Relaxed structures: Cd4HgS4Se

Films of Cd4HgS4Se with (010) faces were cut to different thicknesses. Each has the bulk's composition, and bare surfaces. Indices refer to the conventional cell of the ordered crystal (Imm2). On the tetragonal axes of the simpler crystal in which S and Se aren't told apart, (010) is of the type {100}. The in-plane lattice was held at the bulk's, and all atoms relaxed.

The (010) surface of Cd4HgS4Se (Imm2), 4.2 Å film, relaxed in HSE06:
20
Lattice="4.2067 0 0 0 29.6712 0 0 0 15.0835" pbc="T T F"
Se 0 4.156 5.99
S 0 16.238 6.212
S 0 10.133 6.479
S 0 21.875 6.47
S 0 28.108 6.538
Cd 2.103 15.176 6.994
Hg 2.103 3.087 7.076
Cd 2.103 9.086 7.258
Cd 2.103 20.893 7.343
Cd 2.103 27.02 7.257
Cd 0 6.057 7.74
Cd 0 12.185 7.826
Cd 0 23.922 7.826
Hg 0 17.923 8.007
Cd 0 0.341 8.089
S 2.103 13.272 8.546
S 2.103 7.039 8.613
S 2.103 24.969 8.604
S 2.103 1.403 8.871
Se 2.103 18.992 9.093

The (010) surface of Cd4HgS4Se (Imm2), 4.2 Å film, relaxed in PBEsol:
20
Lattice="4.1654 0 0 0 29.3636 0 0 0 15.0835" pbc="T T F"
Se 0 4.14 6.055
S 0 16.001 6.205
S 0 10.045 6.425
S 0 21.708 6.421
S 0 27.78 6.469
Hg 2.083 3.053 7.15
Cd 2.083 14.974 7.051
Cd 2.083 9.014 7.246
Cd 2.083 20.724 7.307
Cd 2.083 26.72 7.25
Cd 0 6.042 7.776
Cd 0 12.038 7.833
Cd 0 23.696 7.838
Hg 0 17.735 7.934
Cd 0 0.292 8.032
S 2.083 13.098 8.615
S 2.083 7.026 8.662
S 2.083 24.727 8.658
S 2.083 1.319 8.878
Se 2.083 18.822 9.028

The (010) surface of Cd4HgS4Se (Imm2), 4.2 Å film, relaxed in r2SCAN:
20
Lattice="4.2028 0 0 0 29.6256 0 0 0 15.0835" pbc="T T F"
Se 0 4.14 5.964
S 0 16.22 6.179
S 0 10.111 6.489
S 0 21.818 6.46
S 0 28.079 6.531
Cd 2.101 15.174 7.001
Hg 2.101 3.081 7.091
Cd 2.101 9.067 7.285
Cd 2.101 26.993 7.27
Cd 2.101 20.85 7.364
Cd 0 6.038 7.719
Cd 0 12.18 7.813
Cd 0 23.88 7.798
Hg 0 17.894 7.993
Cd 0 0.361 8.082
S 2.101 7.005 8.623
S 2.101 13.267 8.552
S 2.101 24.924 8.595
S 2.101 1.407 8.904
Se 2.101 18.953 9.12

The (010) surface of Cd4HgS4Se (Imm2), 6.3 Å film, relaxed in HSE06:
30
Lattice="4.2067 0 0 0 29.6712 0 0 0 17.1669" pbc="T T F"
Se 0 4.488 6.257
S 0 10.349 6.396
S 0 16.167 6.355
S 0 22.287 6.39
S 0 28.125 6.4
Cd 2.103 14.975 6.835
Cd 2.103 21.075 6.823
Hg 2.103 3.153 6.9
Cd 2.103 9.15 6.856
Cd 2.103 26.923 6.854
S 2.103 1.275 8.583
Cd 0 5.814 8.583
S 2.103 7.311 8.583
Cd 0 11.676 8.583
S 2.103 13.159 8.583
Hg 0 17.441 8.583
Se 2.103 19.122 8.583
Cd 0 23.602 8.583
S 2.103 25.086 8.583
Cd 0 29.451 8.583
Hg 2.103 3.153 10.267
Cd 2.103 9.15 10.311
Cd 2.103 14.975 10.332
Cd 2.103 21.075 10.344
Cd 2.103 26.923 10.313
S 0 10.349 10.77
S 0 16.167 10.811
S 0 22.287 10.777
S 0 28.125 10.767
Se 0 4.488 10.91

The (010) surface of Cd4HgS4Se (Imm2), 6.3 Å film, relaxed in PBEsol:
30
Lattice="4.1654 0 0 0 29.3636 0 0 0 17.1669" pbc="T T F"
Se 0 4.457 6.26
S 0 16.009 6.34
S 0 10.258 6.393
S 0 22.071 6.387
S 0 27.842 6.393
Hg 2.083 3.125 6.949
Cd 2.083 9.074 6.912
Cd 2.083 14.833 6.881
Cd 2.083 20.873 6.88
Cd 2.083 26.656 6.905
S 2.083 1.229 8.583
Cd 0 5.729 8.583
S 2.083 7.217 8.583
Cd 0 11.534 8.583
S 2.083 13.007 8.583
Hg 0 17.213 8.583
Se 2.083 18.902 8.583
Cd 0 23.331 8.583
S 2.083 24.804 8.583
Cd 0 29.111 8.583
Hg 2.083 3.125 10.218
Cd 2.083 9.074 10.255
Cd 2.083 14.833 10.286
Cd 2.083 20.873 10.287
Cd 2.083 26.656 10.262
S 0 10.258 10.774
S 0 16.009 10.827
S 0 22.071 10.78
S 0 27.842 10.774
Se 0 4.457 10.907

The (010) surface of Cd4HgS4Se (Imm2), 6.3 Å film, relaxed in r2SCAN:
30
Lattice="4.2028 0 0 0 29.6256 0 0 0 17.1669" pbc="T T F"
Se 0 4.497 6.249
S 0 16.143 6.328
S 0 10.343 6.387
S 0 22.259 6.381
S 0 28.085 6.388
Cd 2.101 14.959 6.847
Cd 2.101 21.051 6.849
Hg 2.101 3.157 6.923
Cd 2.101 9.149 6.877
Cd 2.101 26.888 6.872
S 2.101 1.253 8.583
Cd 0 5.794 8.583
S 2.101 7.293 8.583
Cd 0 11.649 8.583
S 2.101 13.134 8.583
Hg 0 17.371 8.583
Se 2.101 19.078 8.583
Cd 0 23.551 8.583
S 2.101 25.036 8.583
Cd 0 29.385 8.583
Hg 2.101 3.157 10.244
Cd 2.101 9.149 10.29
Cd 2.101 14.959 10.319
Cd 2.101 21.051 10.317
Cd 2.101 26.888 10.295
S 0 10.343 10.78
S 0 16.143 10.838
S 0 22.259 10.785
S 0 28.085 10.779
Se 0 4.497 10.918
